Relaxed structures from a DFT study of interstitial Si in CdS (P63mc)

They can include metastable forms and reference structures, such as a clean host or a free molecule. Learned potentials proposed many of the starting structures, and made any amorphous part.

A periodic cell (Cd24S24Si, charge +2), relaxed in r2SCAN+rVV10:
49
Lattice="8.2872 0 -6.7361 -4.1436 7.1769 -6.7361 4.1436 7.1769 6.7361" pbc="T T T"
Si 4.143 7.175 -11.942
S 4.132 4.764 -7.508
S 2.055 8.364 -7.512
S 6.216 8.376 -7.521
Cd 2.077 5.979 -6.715
Cd 6.178 5.99 -6.719
Cd 4.136 9.536 -6.718
S 8.296 2.206 -4.255
S 4.095 2.452 -4.223
S 6.202 5.937 -4.203
S 2.028 6.041 -4.2
S -2.235 6.092 -4.246
S 8.297 9.493 -4.22
S 0.095 9.614 -4.222
S 4.223 9.596 -4.204
S 6.409 13.263 -4.25
Cd 2.045 1.247 -3.391
Cd 0.02 4.803 -3.379
Cd 4.09 4.833 -3.362
Cd 8.269 4.793 -3.387
Cd 6.234 8.318 -3.351
Cd 2.15 8.42 -3.351
Cd 4.147 11.951 -3.38
Cd 6.044 1.313 -3.234
Cd -1.873 8.498 -3.244
Cd 8.311 11.749 -3.231
S 8.206 4.717 -0.87
S -0.032 4.869 -0.865
S 4.214 11.921 -0.865
S 2.082 1.218 -0.847
S 4.118 4.79 -0.841
S 6.205 8.347 -0.833
S 2.088 8.368 -0.832
S 10.328 8.356 -0.849
S 0.005 11.924 -0.846
Cd -0.025 2.481 -0.212
Cd 10.274 5.902 -0.207
Cd 2.149 13.119 -0.207
Cd 4.131 2.423 -0.008
Cd 2.076 5.992 0
Cd 6.172 5.972 -0.002
Cd 0.032 9.543 -0.007
Cd 4.152 9.532 0.007
Cd 8.258 9.527 -0.01
S 2.078 5.907 2.536
S 6.284 6.028 2.533
S 4.098 9.608 2.542
Cd 4.213 4.818 3.349
Cd 2.079 8.308 3.342

A periodic cell (Cd24S24Si, charge +4), relaxed in r2SCAN+rVV10:
49
Lattice="8.2872 0 -6.7361 -4.1436 7.1769 -6.7361 4.1436 7.1769 6.7361" pbc="T T T"
S 2.287 8.231 -7.729
S 6.262 8.238 -7.661
S 4.09 4.69 -7.592
Si 8.076 2.231 -6.822
Cd 6.122 5.873 -6.761
Cd 4.282 9.532 -6.79
Cd 0.517 9.559 -6.799
Cd 6.129 13.047 -6.769
Cd 2.061 5.891 -6.701
Cd 8.184 9.564 -6.705
S 8.232 2.334 -4.631
S -0.153 9.598 -4.337
S 4.098 9.588 -4.286
S 6.191 13.083 -4.276
S -2.119 5.822 -4.157
S 1.93 5.949 -4.161
S 6.067 5.973 -4.248
S 8.223 9.456 -4.195
S 4.066 2.37 -4.109
Cd 6.099 1.072 -3.491
Cd 2.079 8.351 -3.513
Cd -0.049 4.624 -3.357
Cd 4.024 4.785 -3.393
Cd 8.09 4.837 -3.429
Cd -2.089 8.172 -3.416
Cd 6.111 8.356 -3.37
Cd 10.324 8.423 -3.381
Cd 8.194 11.849 -3.381
Cd 4.12 11.943 -3.377
Cd 0.089 11.979 -3.291
S 2.023 8.64 -1.002
S 8.217 4.729 -0.941
S 4.062 12.112 -0.86
S 4.021 4.749 -0.794
S 6.165 8.335 -0.843
S -0.074 11.939 -0.825
S 1.647 1.314 -0.699
S -0.053 4.3 -0.689
S 10.445 8.432 -0.747
Cd 4.173 9.721 -0.099
Cd 6.208 5.967 0.007
Cd 2.404 6.536 0.066
Cd 8.145 9.566 0.101
Cd 1.956 13.112 0.071
Cd 2.136 3.684 0.972
S 4.092 9.476 2.443
S 2.03 5.89 2.498
S 6.208 5.991 2.529
Cd 6.119 8.352 3.389

A periodic cell (Cd24S24Si), relaxed in r2SCAN+rVV10:
49
Lattice="8.2872 0 -6.7361 -4.1436 7.1769 -6.7361 4.1436 7.1769 6.7361" pbc="T T T"
Si 4.485 8.11 -11.87
Cd 4.24 4.736 -10.045
S 2.096 8.438 -7.561
S 6.179 8.358 -7.648
S 4.221 4.748 -7.511
Cd 7.884 2.615 -7.38
Cd 2.169 6.027 -6.789
Cd 4.19 9.691 -6.791
Cd 6.264 6.012 -6.708
Cd 0 9.569 -6.675
Cd 4.028 2.385 -6.629
Cd 6.763 13.535 -6.47
S 7.495 2.81 -4.726
S 4.162 9.549 -4.25
S 8.203 9.592 -4.301
S -1.882 5.651 -4.19
S 2.239 5.984 -4.249
S 6.297 6.033 -4.179
S 0.089 9.514 -4.157
S 3.929 2.356 -4.093
S 6.225 13.106 -4.003
Cd 10.206 8.274 -3.596
Cd 0.266 4.658 -3.504
Cd 4.279 4.764 -3.374
Cd -1.972 8.213 -3.425
Cd 0.057 11.925 -3.409
Cd 6.02 1.177 -3.328
Cd 8.335 4.778 -3.253
Cd 2.154 8.337 -3.333
Cd 6.207 8.399 -3.336
Cd 4.148 11.867 -3.302
S 10.062 8.353 -1.07
S 0.083 4.992 -0.983
S 0.059 11.93 -0.89
S 4.292 4.756 -0.831
S 8.59 4.907 -0.759
S 6.171 8.326 -0.812
S 2.092 8.364 -0.801
S 4.234 11.933 -0.772
S 1.918 1.253 -0.551
Cd -0.046 9.54 -0.093
Cd 2.223 5.949 -0.041
Cd 6.413 5.923 -0.012
Cd 2.122 13.032 0.042
Cd 4.153 9.536 0.072
S 2.103 5.857 2.47
S 6.284 5.939 2.551
S 4.134 9.399 2.612
Cd 6.132 8.222 3.579

A periodic cell (Cd24S24Si, charge +1, atomic moments summing to 0.5 μB), relaxed in r2SCAN+rVV10:
49
Lattice="8.2872 0 -6.7361 -4.1436 7.1769 -6.7361 4.1436 7.1769 6.7361" pbc="T T T"
Si 4.643 8.136 -11.919
Cd 4.247 4.739 -10.081
S 2.028 8.398 -7.604
S 6.143 8.386 -7.648
S 4.223 4.734 -7.547
Cd 7.826 2.724 -7.386
Cd 2.179 6.009 -6.784
Cd 8.233 9.54 -6.802
Cd 4.096 9.602 -6.773
Cd 6.217 6.037 -6.709
Cd -0.03 9.559 -6.688
Cd 6.331 13.193 -6.656
S 7.706 2.781 -4.683
S 2.282 6.03 -4.254
S 8.213 9.575 -4.277
S -1.831 5.6 -4.216
S 6.294 6.03 -4.192
S 0.081 9.512 -4.167
S 4.179 9.58 -4.249
S 3.959 2.377 -4.105
S 6.299 13.163 -4.122
Cd 0.358 4.667 -3.492
Cd 10.229 8.322 -3.513
Cd 6.059 1.211 -3.38
Cd 4.286 4.777 -3.354
Cd 0.059 11.907 -3.357
Cd 8.375 4.906 -3.299
Cd -1.754 8.009 -3.342
Cd 2.179 8.378 -3.315
Cd 6.201 8.395 -3.329
Cd 4.244 11.914 -3.342
S 0.066 5.074 -0.988
S 10.121 8.308 -0.966
S 4.233 4.745 -0.82
S 8.371 4.823 -0.799
S 6.152 8.339 -0.807
S 2.086 8.4 -0.792
S 0.031 11.949 -0.839
S 4.252 11.934 -0.808
S 1.839 1.262 -0.511
Cd 2.208 5.992 -0.019
Cd 2.148 13.005 0.004
Cd 6.279 5.97 0.057
Cd 4.146 9.562 0.096
Cd 8.165 9.553 0.093
S 2.164 5.921 2.496
S 6.294 5.919 2.606
S 4.157 9.424 2.647
Cd 6.16 8.228 3.563

A periodic cell (Cd24S24Si, charge +3, atomic moments summing to 0.5 μB), relaxed in r2SCAN+rVV10:
49
Lattice="8.2872 0 -6.7361 -4.1436 7.1769 -6.7361 4.1436 7.1769 6.7361" pbc="T T T"
Si 4.163 7.192 -11.65
S 4.129 4.758 -7.5
S 2.048 8.374 -7.503
S 6.224 8.374 -7.506
Cd 2.076 5.984 -6.756
Cd 6.18 5.983 -6.753
Cd 4.137 9.538 -6.759
S 8.303 2.086 -4.264
S -2.333 6.154 -4.261
S 6.516 13.332 -4.271
S 4.062 2.469 -4.248
S 6.185 5.94 -4.238
S 2.047 6.05 -4.241
S 8.29 9.463 -4.245
S 0.129 9.633 -4.247
S 4.226 9.571 -4.244
Cd 2.04 1.236 -3.397
Cd 4.097 4.84 -3.369
Cd 6.221 8.315 -3.361
Cd 2.157 8.405 -3.363
Cd 0.256 4.662 -3.296
Cd 8.279 5.059 -3.299
Cd 3.901 11.809 -3.292
Cd 5.959 1.359 -3.194
Cd -1.777 8.541 -3.191
Cd 8.303 11.662 -3.192
S 2.077 1.217 -0.862
S 4.121 4.788 -0.861
S 6.2 8.349 -0.854
S 2.081 8.367 -0.857
S 10.32 8.356 -0.866
S 0.008 11.928 -0.865
S 8.236 4.736 -0.841
S -0.029 4.836 -0.84
S 4.188 11.933 -0.835
Cd -0.034 2.428 -0.225
Cd 10.322 5.928 -0.212
Cd 2.108 13.145 -0.218
Cd 4.115 2.431 -0.022
Cd 2.083 5.996 -0.035
Cd 6.17 5.976 -0.036
Cd 4.146 9.523 -0.023
Cd 8.25 9.516 -0.023
Cd 0.043 9.553 -0.02
S 2.101 5.921 2.497
S 6.262 6.042 2.496
S 4.092 9.578 2.508
Cd 4.205 4.827 3.338
Cd 2.079 8.312 3.335

A periodic cell (Cd24S24Si, charge +3, atomic moments summing to 0.6 μB), relaxed in r2SCAN+rVV10:
49
Lattice="8.2872 0 -6.7361 -4.1436 7.1769 -6.7361 4.1436 7.1769 6.7361" pbc="T T T"
S 6.236 8.242 -7.68
S 2.206 8.27 -7.707
S 4.041 4.717 -7.592
Si 8.052 2.243 -6.817
Cd 6.116 5.862 -6.805
Cd 4.246 9.511 -6.783
Cd 0.453 9.646 -6.761
Cd 6.157 13.041 -6.778
Cd 2.015 5.928 -6.698
Cd 8.192 9.513 -6.711
Cd 4.002 2.413 -6.634
S 8.167 2.31 -4.614
S 6.135 5.977 -4.292
S 4.116 9.565 -4.272
S 6.163 13.089 -4.276
S -2.124 5.871 -4.161
S 1.961 5.915 -4.166
S -0.018 9.544 -4.25
S 8.227 9.511 -4.197
S 4.029 2.35 -4.114
Cd 6.089 1.087 -3.487
Cd 4.088 4.781 -3.452
Cd 8.155 4.823 -3.458
Cd 2.112 8.305 -3.452
Cd -0.058 4.643 -3.371
Cd -2.069 8.241 -3.448
Cd 6.147 8.35 -3.383
Cd 4.103 11.93 -3.386
Cd 8.19 11.896 -3.382
Cd 10.315 8.466 -3.337
Cd 0.074 11.958 -3.306
S 8.257 4.708 -0.957
S 4.158 4.813 -0.893
S 6.179 8.361 -0.857
S 2.033 8.528 -0.935
S 4.04 12.097 -0.866
S -0.067 11.89 -0.828
S 1.57 1.263 -0.735
S -0.143 4.288 -0.748
S 10.412 8.428 -0.709
Cd 4.15 9.7 -0.111
Cd 6.276 5.989 -0.022
Cd 2.462 6.415 0.134
Cd 1.932 13.106 0.065
Cd 2.135 3.676 1.009
S 4.076 9.502 2.426
S 6.2 5.982 2.508
S 2.062 6.004 2.622
Cd 6.072 8.341 3.382

A periodic cell (Cd24S24Si, charge +2), relaxed in r2SCAN+rVV10:
49
Lattice="8.2872 0 -6.7361 -4.1436 7.1769 -6.7361 4.1436 7.1769 6.7361" pbc="T T T"
Cd 4.155 4.823 -10.119
Si 4.167 7.668 -8.974
S 2.249 8.352 -7.757
S 6.055 8.361 -7.756
S 4.135 4.772 -7.566
Cd 6.237 5.919 -6.758
Cd 2.039 5.928 -6.735
Cd 4.141 9.781 -6.578
S 0.249 9.722 -4.361
S 3.933 2.55 -4.236
S -1.985 5.941 -4.216
S 2.034 6.016 -4.225
S 6.278 5.981 -4.249
S 8.282 9.611 -4.227
S 6.172 13.129 -4.25
S 4.206 9.544 -4.142
S 8.313 2.205 -3.979
Cd 5.844 1.18 -3.699
Cd -1.645 8.358 -3.705
Cd 8.291 4.731 -3.377
Cd 4.159 4.939 -3.402
Cd 6.292 8.344 -3.36
Cd 0.061 4.71 -3.324
Cd 2.138 8.358 -3.344
Cd 10.308 8.367 -3.337
Cd 4.121 11.943 -3.348
S 8.239 4.846 -0.861
S 4.15 4.859 -0.882
S 6.153 8.388 -0.85
S -0.033 11.963 -0.862
S 2.125 1.173 -0.771
S 0.019 4.713 -0.779
S 1.991 8.348 -0.836
S 10.333 8.396 -0.779
S 4.133 11.932 -0.834
Cd 4.179 2.486 -0.153
Cd 10.336 5.983 -0.053
Cd 0.015 2.318 0.021
Cd 2.062 5.969 0.026
Cd 6.189 6.039 0.029
Cd 4.077 9.541 0.007
Cd 0.006 9.617 0.001
Cd 8.21 9.56 -0.036
Cd 2.066 13.098 -0.018
S 6.254 6.024 2.547
S 4.081 9.537 2.54
S 2.039 5.971 2.551
Cd 4.16 4.892 3.351
Cd 6.125 8.378 3.416

A periodic cell (Cd24S24Si, charge +2), relaxed in r2SCAN+rVV10:
49
Lattice="8.2872 0 -6.7361 -4.1436 7.1769 -6.7361 4.1436 7.1769 6.7361" pbc="T T T"
Cd 6.056 8.297 -10.116
S 4.235 4.64 -7.842
S 1.955 8.441 -7.85
S 6.112 8.308 -7.59
Cd 2.378 6.103 -6.956
Cd 6.197 5.874 -6.892
Cd 4.011 9.546 -6.941
Cd 8.11 9.567 -6.735
Cd -0.031 9.381 -6.65
Si 3.627 6.83 -4.831
S 3.899 9.013 -4.366
S 4.035 2.288 -4.341
S 8.21 2.385 -4.31
S -2.007 5.969 -4.3
S 5.669 6.006 -4.314
S 6.241 13.043 -4.334
S 8.173 9.46 -4.23
S -0.171 9.551 -4.152
Cd 6.152 1.118 -3.628
Cd 8.371 11.882 -3.6
Cd 8.468 4.648 -3.361
Cd -0.007 4.792 -3.366
Cd 10.319 8.404 -3.406
S 2.279 6.06 -3.294
Cd 6.182 8.372 -3.272
Cd 4.198 12.305 -3.172
Cd 4.251 4.277 -2.931
Cd 1.738 8.634 -2.944
S 2.05 1.148 -0.875
S 8.263 4.78 -0.884
S 10.341 8.33 -0.885
S 0.028 11.916 -0.879
S 0.03 4.769 -0.821
S 6.151 8.318 -0.801
S 4.338 12.037 -0.719
S 4.205 4.665 -0.513
S 2.052 8.504 -0.524
Cd -0.017 2.353 -0.114
Cd 10.385 5.945 -0.133
Cd 2.101 6.005 -0.098
Cd 8.263 9.53 -0.138
Cd 2.109 13.115 -0.089
Cd 6.262 5.968 0.064
Cd 4.203 9.647 0.07
S 2.009 6.028 2.47
S 6.208 5.879 2.584
S 4.132 9.597 2.579
Cd 4.039 4.796 3.332
Cd 6.142 8.304 3.346

A periodic cell (Cd24S24Si, charge +1, atomic moments summing to 0.5 μB), relaxed in r2SCAN+rVV10:
49
Lattice="8.2872 0 -6.7361 -4.1436 7.1769 -6.7361 4.1436 7.1769 6.7361" pbc="T T T"
Cd 2.148 8.241 -10.126
Cd 4.229 4.868 -9.912
S 6.186 8.509 -7.662
S 2.071 8.326 -7.58
S 4.161 4.802 -7.33
Cd 6.38 6.093 -7.091
Cd 1.909 5.942 -6.851
Cd 8.241 2.305 -6.752
Cd 8.254 9.548 -6.651
Cd 4.098 9.569 -6.716
Cd 6.191 13.104 -6.665
Cd 4.121 2.37 -6.588
Cd -0.018 9.361 -6.614
S 6.752 6.519 -4.587
Cd 4.397 5.757 -4.346
S 1.969 6.114 -4.294
S 8.246 2.395 -4.239
S 4.14 9.521 -4.175
S -1.998 6.01 -4.075
S 0.022 9.64 -4.149
S 8.423 9.735 -4.129
S 6.232 13.04 -4.119
S 4.06 2.345 -3.952
Cd 0.078 4.68 -3.423
Cd 8.152 4.769 -3.354
Cd -2.071 8.459 -3.442
Cd 4.08 11.921 -3.364
Cd 10.316 8.29 -3.309
Cd 2.037 8.443 -3.271
Cd 6.335 8.65 -3.262
Si 5.131 3.891 -2.705
S 4.053 4.572 -0.883
S 0.045 4.66 -0.913
S 8.255 4.786 -0.812
S 2.022 8.304 -0.764
S 6.219 8.335 -0.758
S 10.276 8.323 -0.757
S 4.035 11.847 -0.825
S -0.033 11.935 -0.776
S 2.038 1.075 -0.732
Cd 1.983 5.927 0.042
Cd 6.133 5.892 -0.023
Cd 4.11 9.473 0.049
Cd 2.015 13.053 0.14
S 6.186 5.944 2.504
S 2.047 5.923 2.558
S 4.118 9.473 2.573
Cd 4.12 4.835 3.446
Cd 6.103 8.249 3.496

A periodic cell (Cd24S24Si, charge +1, atomic moments summing to 0.5 μB), relaxed in r2SCAN+rVV10:
49
Lattice="8.2872 0 -6.7361 -4.1436 7.1769 -6.7361 4.1436 7.1769 6.7361" pbc="T T T"
Cd 4.234 4.88 -10.055
Cd 6.236 8.389 -9.997
S 1.963 8.249 -7.641
S 4.15 4.757 -7.529
S 6.216 8.381 -7.424
Cd 3.998 9.569 -7.075
Cd 8.308 2.357 -6.688
Cd 2.033 5.896 -6.72
Cd 6.223 13.117 -6.704
Cd 6.18 5.98 -6.633
Cd -0.023 9.444 -6.597
S 3.701 10.019 -4.582
S 4.102 2.271 -4.336
S 8.431 9.684 -4.261
S 2.077 5.908 -4.193
S -2.031 6.05 -4.194
Cd 6.031 9.275 -4.206
S 6.24 13.1 -4.183
S 8.295 2.361 -4.145
S 0.05 9.489 -4.085
S 6.214 5.95 -4.011
Cd 6.184 1.163 -3.433
Cd 4.062 4.564 -3.367
Cd 8.395 4.767 -3.414
Cd 2.24 8.304 -3.386
Cd -0.017 11.898 -3.376
Cd 2.004 1.281 -3.312
Cd -0.031 4.813 -3.299
Cd 4.067 12.178 -3.292
Si 5.131 7.405 -2.637
S 8.317 4.827 -0.911
S 2.063 1.153 -0.8
S 4.144 4.609 -0.815
S -0.064 4.762 -0.757
S 6.25 8.108 -0.85
S 2.108 8.309 -0.844
S 10.412 8.318 -0.841
S 4.134 11.84 -0.81
S -0.003 11.976 -0.846
Cd 2.096 5.903 -0.079
Cd 8.331 9.504 -0.142
Cd 0.111 9.598 -0.103
Cd 4.188 9.446 0.034
Cd 2.085 13.109 0.008
Cd 6.22 5.693 0.159
S 2.118 5.961 2.459
S 4.102 9.618 2.546
S 6.11 6.082 2.61
Cd 2.106 8.293 3.376

A periodic cell (Cd24S24Si), relaxed in r2SCAN+rVV10:
49
Lattice="8.2872 0 -6.7361 -4.1436 7.1769 -6.7361 4.1436 7.1769 6.7361" pbc="T T T"
Cd 4.105 4.825 -9.978
S 6.209 8.315 -7.679
S 2.032 8.446 -7.646
S 3.845 4.976 -7.502
Cd 4.084 2.596 -6.757
Cd 6.046 5.917 -6.815
Cd 4.161 9.521 -6.842
Cd 8.285 2.395 -6.681
Cd 8.176 9.555 -6.709
Cd 1.226 6.391 -6.401
Si -1.114 7.102 -5.251
S -2.079 5.147 -4.739
S 6.22 6.026 -4.273
S 4.192 9.517 -4.313
S 6.314 13.262 -4.28
S 4.155 2.461 -4.188
S 8.3 2.542 -4.167
S 8.223 9.619 -4.188
S 0.236 9.904 -4.228
S 2.123 6.032 -4.03
Cd 4.313 11.908 -3.597
Cd 6.252 1.278 -3.426
Cd 0.097 4.683 -3.372
Cd 6.211 8.365 -3.351
Cd 10.339 8.516 -3.373
Cd -1.955 8.604 -3.435
Cd 4.221 4.836 -3.342
Cd 8.274 4.915 -3.343
Cd 2.104 8.48 -3.317
Cd 2.259 1.186 -3.153
S 4.332 11.698 -1.072
S -0.306 11.886 -1.033
S -0.096 4.771 -0.859
S 8.262 4.793 -0.813
S 4.081 4.911 -0.807
S 6.283 8.339 -0.825
S 2.05 8.491 -0.779
S 10.304 8.515 -0.835
Cd 2.032 12.413 -0.64
S 2.067 0.977 -0.511
Cd 1.931 6.062 -0.084
Cd 4.195 2.539 -0.003
Cd 10.277 6.131 -0.047
Cd 6.216 5.987 0.055
Cd 4.229 9.442 0.115
S 1.984 6.152 2.46
S 6.363 6.061 2.602
S 4.307 9.433 2.652
Cd 4.107 5.083 3.187

A periodic cell (Cd24S24Si), relaxed in r2SCAN+rVV10:
49
Lattice="8.2872 0 -6.7361 -4.1436 7.1769 -6.7361 4.1436 7.1769 6.7361" pbc="T T T"
Si 4.027 8.03 -11.652
Cd 2.147 8.217 -10
S 4.048 4.779 -7.534
S 2.03 8.332 -7.494
S 6.191 8.38 -7.473
Cd 4.13 2.392 -6.723
Cd 1.923 5.923 -6.746
Cd 6.106 5.962 -6.696
Cd 4.08 9.549 -6.683
Cd 8.304 9.545 -6.662
Cd -0.01 9.572 -6.665
Cd -2.369 6.168 -6.616
Cd 6.153 13.091 -6.649
S 9.19 2.805 -4.698
S 4.282 2.349 -4.208
S 2.096 5.905 -4.211
S 6.217 5.938 -4.164
S 4.181 9.457 -4.157
S -2.138 6.011 -4.063
S 0.231 9.557 -4.146
S 8.328 9.558 -4.133
S 5.965 12.872 -4.14
Cd -0.004 4.808 -3.402
Cd 8.302 4.785 -3.361
Cd 4.147 4.705 -3.345
Cd 2.187 8.234 -3.279
Cd 6.273 8.335 -3.315
Cd 10.397 8.396 -3.304
Cd -0.025 11.949 -3.34
Cd 8.153 11.956 -3.33
Cd -1.765 8.387 -3.202
Cd 3.935 11.78 -3.194
S 2.242 1.177 -1.054
S 8.236 4.734 -0.856
S -0.066 4.902 -0.873
S 4.09 4.761 -0.815
S 2.066 8.33 -0.76
S 6.184 8.369 -0.776
S 10.362 8.36 -0.752
S -0.084 11.907 -0.811
S 3.903 11.99 -0.679
Cd 0.148 2.441 -0.546
Cd 6.175 5.942 -0.025
Cd 2.045 5.94 0.077
Cd 4.105 9.586 0.054
S 6.18 5.911 2.499
S 2.097 6.044 2.595
S 4.187 9.569 2.6
Cd 6.334 8.322 3.165

A periodic cell (Cd24S24Si, charge +2), relaxed in r2SCAN+rVV10:
49
Lattice="8.2872 0 -6.7361 -4.1436 7.1769 -6.7361 4.1436 7.1769 6.7361" pbc="T T T"
Cd 6.008 8.488 -9.937
S 4.087 4.818 -7.586
S 2.105 8.403 -7.617
S 6.186 8.315 -7.501
Cd 4.151 2.442 -6.699
Cd 6.181 5.908 -6.72
Cd 2.011 6.004 -6.744
Cd 8.249 9.512 -6.701
Cd 4.153 9.589 -6.708
Si -0.475 7.392 -5.598
S -2.007 6.128 -4.394
S -0.095 9.412 -4.382
S 8.24 2.483 -4.224
S 2.062 5.994 -4.191
S 6.203 6.053 -4.212
S 4.151 9.58 -4.194
S 8.326 9.634 -4.194
S 6.209 13.204 -4.227
S 4.112 2.435 -4.142
Cd 6.208 1.237 -3.417
Cd 0.014 4.749 -3.387
Cd 4.163 4.854 -3.393
Cd 2.112 8.389 -3.363
Cd 6.246 8.427 -3.351
Cd 4.177 11.956 -3.386
Cd 8.207 11.983 -3.357
Cd 8.224 4.854 -3.332
Cd 10.354 8.384 -3.335
S -0.284 11.824 -0.993
S -0.058 4.735 -0.878
S 4.087 5.047 -0.856
S 2.037 8.429 -0.853
S 8.206 4.783 -0.814
S 6.249 8.418 -0.818
S 10.359 8.404 -0.811
S 4.113 11.877 -0.845
S 2.195 1.089 -0.613
Cd 1.846 12.806 -0.39
Cd 4.33 2.705 -0.313
Cd 0.021 2.367 -0.004
Cd 1.904 6.05 -0.033
Cd 10.238 6.028 -0.016
Cd 4.15 9.491 0.046
Cd 6.231 6.068 0.06
S 1.979 6.025 2.488
S 6.174 5.931 2.611
S 4.168 9.533 2.591
Cd 4.009 4.786 3.21
Cd 6.244 8.335 3.383

A periodic cell (Cd24S24Si), relaxed in r2SCAN+rVV10:
49
Lattice="8.2872 0 -6.7361 -4.1436 7.1769 -6.7361 4.1436 7.1769 6.7361" pbc="T T T"
Cd 2.218 8.238 -10.174
Cd 4.22 4.852 -9.961
S 6.21 8.46 -7.663
S 2.142 8.359 -7.637
S 4.15 4.769 -7.4
Cd 1.941 5.962 -6.969
Cd 6.334 6.031 -7.017
Cd 4.157 9.549 -6.682
Cd 6.264 13.117 -6.676
Cd 4.156 2.373 -6.569
Cd 0.066 9.348 -6.611
Cd 8.272 9.498 -6.641
S 6.77 6.535 -4.61
S 1.695 6.325 -4.473
S 8.323 2.366 -4.285
Cd 4.141 5.907 -4.206
S -2.038 6.01 -4.123
S 4.15 9.488 -4.138
S 0.019 9.706 -4.14
S 8.433 9.713 -4.127
S 6.217 13.018 -4.131
S 4.189 2.316 -3.961
Cd 0.063 4.718 -3.45
Cd 10.325 8.229 -3.352
Cd -2.022 8.447 -3.44
Cd 4.065 11.905 -3.388
Cd 2.046 1.141 -3.267
Cd 7.707 4.61 -3.22
Cd 1.997 8.504 -3.213
Cd 6.355 8.585 -3.244
Si 5.051 4.114 -2.803
S 0.059 4.679 -0.94
S 4.057 11.82 -0.851
S 2.1 1.095 -0.753
S 4.124 4.555 -0.779
S 10.308 8.328 -0.783
S 0.01 11.893 -0.778
S 8.331 4.773 -0.73
S 2.062 8.255 -0.724
S 6.259 8.303 -0.732
Cd -0.008 2.317 -0.059
Cd 6.2 5.86 0.037
Cd 2.016 5.858 0.131
Cd 4.15 9.454 0.058
Cd 2.05 13.064 0.089
S 1.89 5.843 2.638
S 6.167 5.971 2.56
S 4.138 9.481 2.587
Cd 4.038 4.903 3.435

A periodic cell (Cd24S24Si, charge +1, atomic moments summing to 0.5 μB), relaxed in r2SCAN+rVV10:
49
Lattice="8.2872 0 -6.7361 -4.1436 7.1769 -6.7361 4.1436 7.1769 6.7361" pbc="T T T"
S 6.204 8.307 -7.677
S 2.054 8.407 -7.604
S 3.992 4.851 -7.533
Cd 6.139 5.929 -6.793
Cd 4.171 9.544 -6.814
Cd 8.272 2.374 -6.708
Cd 4.099 2.465 -6.694
Cd 1.868 6.069 -6.662
Cd 8.205 9.525 -6.736
Si -0.898 7.225 -5.334
S -2.128 5.525 -4.539
S 6.201 6.027 -4.267
S 4.198 9.532 -4.287
S 8.297 2.48 -4.19
S 8.252 9.62 -4.218
S 0.201 9.894 -4.242
S 6.199 13.25 -4.248
S 4.157 2.471 -4.146
S 2.053 6.032 -4.129
Cd 4.206 11.903 -3.495
Cd 6.24 1.261 -3.385
Cd 0.048 4.689 -3.382
Cd 4.162 4.874 -3.369
Cd 8.24 4.87 -3.357
Cd 6.235 8.373 -3.355
Cd 2.109 8.463 -3.364
Cd 10.328 8.476 -3.361
Cd -1.951 8.721 -3.391
Cd 8.117 11.963 -3.3
Cd 2.201 1.209 -3.227
S 4.208 11.781 -0.961
S -0.31 11.87 -0.983
S -0.06 4.743 -0.869
S 8.217 4.78 -0.831
S 4.079 4.922 -0.838
S 2.039 8.441 -0.835
S 6.249 8.359 -0.83
S 10.315 8.456 -0.829
S 2.109 1.014 -0.548
Cd 1.937 12.619 -0.468
Cd 4.245 2.576 -0.055
Cd 1.942 6.042 -0.053
Cd 10.23 6.076 -0.027
Cd 6.196 6.004 0.052
Cd 4.173 9.451 0.072
S 1.956 6.116 2.476
S 6.297 6.058 2.596
S 4.242 9.466 2.613
Cd 4.078 5.077 3.25

A periodic cell (Cd48S48Si, charge +2), relaxed in r2SCAN+rVV10:
97
Lattice="0 0 13.4722 12.4308 7.1769 0 0 14.3539 0" pbc="T T T"
Si 12.429 21.527 1.581
S 0 2.173 2.511
S 4.211 2.431 2.471
S 2.094 5.908 2.501
S 6.279 6.037 2.502
S 10.549 6.089 2.516
S 0.002 9.489 2.47
S 4.069 9.599 2.502
S 8.22 9.61 2.47
S 10.35 13.076 2.503
S 6.162 13.211 2.501
S 1.882 13.265 2.51
S 8.366 16.768 2.502
Cd 4.226 4.81 3.344
Cd 2.058 8.297 3.349
Cd 6.154 8.432 3.348
Cd 8.216 11.988 3.349
Cd 10.38 15.466 3.347
Cd 6.277 15.605 3.346
Cd 0.01 4.811 3.374
Cd 4.173 11.953 3.375
Cd 8.26 19.119 3.377
Cd 2.279 1.315 3.536
Cd 10.15 8.495 3.537
Cd 0.001 11.718 3.538
S 0.001 4.756 5.878
S 4.16 4.784 5.867
S 8.311 4.798 5.881
S 2.062 8.361 5.871
S 6.209 8.389 5.87
S 4.119 11.977 5.88
S 8.272 11.959 5.871
S 10.368 15.537 5.87
S 6.222 15.564 5.868
S 2.087 1.206 5.996
S 10.342 8.381 5.997
S 0 11.942 5.998
Cd 2.084 5.97 6.698
Cd 6.219 5.997 6.698
Cd 4.128 9.566 6.699
Cd 10.349 13.147 6.698
Cd 6.213 13.173 6.699
Cd 8.301 16.741 6.699
Cd 4.192 2.422 6.763
Cd 10.349 5.974 6.791
Cd -0.001 9.512 6.769
Cd 8.239 9.597 6.769
Cd 12.429 9.582 6.79
Cd 2.082 13.152 6.791
S 2.08 5.97 9.227
S 6.226 5.989 9.228
S 4.137 9.57 9.228
S 10.36 13.148 9.227
S 6.213 13.165 9.228
S 8.301 16.747 9.229
S 0.002 2.396 9.312
S 0.004 9.542 9.285
S 8.269 9.582 9.285
S 2.078 13.155 9.313
S 4.173 16.761 9.28
S 10.359 20.331 9.313
Cd 2.102 1.212 10.063
Cd 0.004 4.815 10.066
Cd 4.159 4.808 10.064
Cd 2.091 8.35 10.064
Cd 6.193 8.37 10.064
Cd 10.338 8.386 10.073
Cd 0.003 11.932 10.074
Cd 4.174 11.945 10.065
Cd 8.282 11.985 10.064
Cd 6.244 15.546 10.064
Cd 10.347 15.528 10.064
Cd 8.264 19.122 10.066
S 0.001 4.84 12.611
S 4.153 4.8 12.6
S 8.237 4.755 12.612
S 2.078 8.357 12.599
S 6.196 8.373 12.6
S 10.324 8.394 12.625
S 4.193 11.93 12.61
S 8.279 11.976 12.6
S 6.233 15.548 12.6
S 10.348 15.533 12.6
S 2.111 15.571 12.616
S 12.43 19.097 12.626
Cd 0.006 2.457 13.261
Cd 10.299 5.949 13.263
Cd 2.131 13.126 13.258
Cd 4.186 2.417 13.393
Cd 2.099 5.983 13.438
Cd 6.2 6.003 13.438
Cd 4.129 9.541 13.439
Cd 8.244 9.592 13.392
Cd 6.231 13.177 13.437
Cd 10.332 13.159 13.439
Cd 8.297 16.72 13.438
Cd 12.427 16.697 13.392
